SrIrNiSb2 (P4/nmm)

The starting structure is a calculated one, made by putting other elements into a structure from the Materials Project or the Crystallography Open Database and relaxing it with the learned potential PET-OMat.

r2SCAN: meta-GGA DFT (our DFT code), gave the structure
HSE06: hybrid DFT (our DFT code), at the r2SCAN geometry
PBEsol: plane-wave DFT (our DFT code), relaxed for itself
SevenNet-l3i5: machine-learned potential, relaxed for itself

Computing times, on virtual CPUs of a shared AMD EPYC server
Method | k-points | One run
r2SCAN (our DFT code) | 7×7×3 | 56 s on 1 CPU
r2SCAN (VASP) | 7×7×3 | not given
PBEsol (our DFT code) | 7×7×3 | 31 s on 1 CPU
MVS (VASP) | 7×7×3 | not given
r2SCAN (our DFT code, second run) | 7×7×3 | 63 s on 2 CPUs
HSE06 (our DFT code) | 7×7×3 | 1.8 min on 6 CPUs
HISS (our DFT code) | 7×7×3 | 64 s on 6 CPUs
SevenNet-l3i5 | n/a | under 1 s on 1 CPU
PBEsol+DMFT (w2dynamics) | 8×8×4 | not given
One run is the wall time to compute the 10-atom cell from scratch, at fixed geometry with those k-points, plus any analysis of its bands, orbitals and charges, which differs between methods. DMFT's k-points and times are for primitive cells, which can have fewer atoms, and one run covers its bands and all the iterations of its loop.

The properties listed below are for a state with no moment on Ni. HSE06 tends to make a metal's bands too wide and its moments too large, so a GGA is often nearer to measurement. The density of states is a broadened average over interpolated bands, and can be 20% or more from the value at the Fermi level itself.

The crystal is tetragonal, P4/nmm (No. 129, origin choice 1), with a = 4.583 Å, c = 10.315 Å. Its sites are Ni 2a (0, 0, 0); Sr 2c (1/2, 0, 0.2420); Sb 2b (0, 0, 1/2), 2c (0, 1/2, 0.1176); Ir 2c (0, 1/2, 0.3756).

Property | Method and value
Formation energy (eV/atom) | r2SCAN gives −0.586, PBEsol gives −0.525, SevenNet-l3i5 gives −0.504
Volume per atom (Å³) | r2SCAN gives 21.67, PBEsol gives 21.20, SevenNet-l3i5 gives 22.28
Density of states at E_F (states/eV per atom) | r2SCAN gives 0.48, HSE06 gives 0.37, PBEsol gives 0.52
Highest phonon at Γ (cm⁻¹) | PBEsol gives 218, SevenNet-l3i5 gives 169

It has no band gap in r2SCAN. It has none in HSE06 or HISS either. Dynamical mean-field theory (PBEsol+DMFT in w2dynamics; U = 8.5 eV and J = 0.93 eV on Ni d; a static U of 2 eV on Sb p) describes the paramagnet at 600 K. Such results depend on U and J, and some true Mott insulators stay metals. The paramagnet is a Fermi liquid. It has a mass enhancement of 1.2 and no large unscreened d moment.

At 0 K, PBEsol finds it unstable, with imaginary vibration at the zone centre (down to 38i cm⁻¹).